YbPt5 (P6/mmm)

This crystal was built from LuNi5 (P6/mmm) by replacing Ni by Pt, then replacing Lu by Yb.

r2SCAN: meta-GGA DFT (VASP), gave the structure
PBEsol: plane-wave DFT (VASP), relaxed for itself
PET-OMat-S: machine-learned potential, relaxed for itself

Computing times, on virtual CPUs of a shared Intel Xeon server
Method | k-points | One run
r2SCAN (VASP) | 9×9×9 | 3 min on 1 CPU
PBEsol (VASP) | 9×9×9 | 89 s on 1 CPU
revTPSS (VASP) | 9×9×9 | 2.8 min on 2 CPUs
PET-OMat-S | n/a | under 1 s on 1 CPU
One run is the wall time to compute the 6-atom cell from scratch, at fixed geometry with those k-points, plus any analysis of its bands, orbitals and charges, which differs between methods.

r2SCAN: The 4f electrons are frozen in the core as in Yb2+, so there are no 4f levels or moments. PBEsol: The 4f electrons are frozen in the core as in Yb2+, so there are no 4f levels or moments. r2SCAN (VASP): With the Yb_2 pseudopotential, volumes can be far from those in all-electron runs with the same functional: YbO's is 5% smaller and YbF2's over 10% smaller, while YbS's is 4% larger. PBEsol (VASP): With the Yb_2 pseudopotential, volumes can be far from those in all-electron runs with the same functional: YbO's is 5% smaller and YbF2's over 10% smaller, while YbS's is 4% larger. The density of states is a broadened average over interpolated bands, and can be 20% or more from the value at the Fermi level itself.

Property | r2SCAN | PBEsol | PET-OMat-S
Formation energy (eV/atom) | −0.697 | −0.593 | −0.673
Volume per atom (Å³) | 17.92 | 17.56 | 18.23
Bulk modulus (GPa) | n/a | n/a | 188
Density of states at E_F (states/eV per atom) | 0.55 | 0.58 | n/a

It has no band gap in r2SCAN, and the states at the Fermi level are mainly Pt d. All-electron PBEsol in the program FLEUR disagrees on the density of states at E_F, giving 1.70 states/eV per atom.

At 0 K, PET-OMat-S finds it unstable, with imaginary vibration at the zone centre (down to 28i cm⁻¹).

The crystal is hexagonal (P6/mmm). Its primitive cell in fractional coordinates:
a, b, c = 5.317, 5.317, 4.391 Å; α, β, γ = 90°, 90°, 120°
Pt 0 0.5 0.5
Pt 0.3333 0.6667 0
Pt 0.6667 0.3333 0
Pt 0.5 0 0.5
Pt 0.5 0.5 0.5
Yb 0 0 0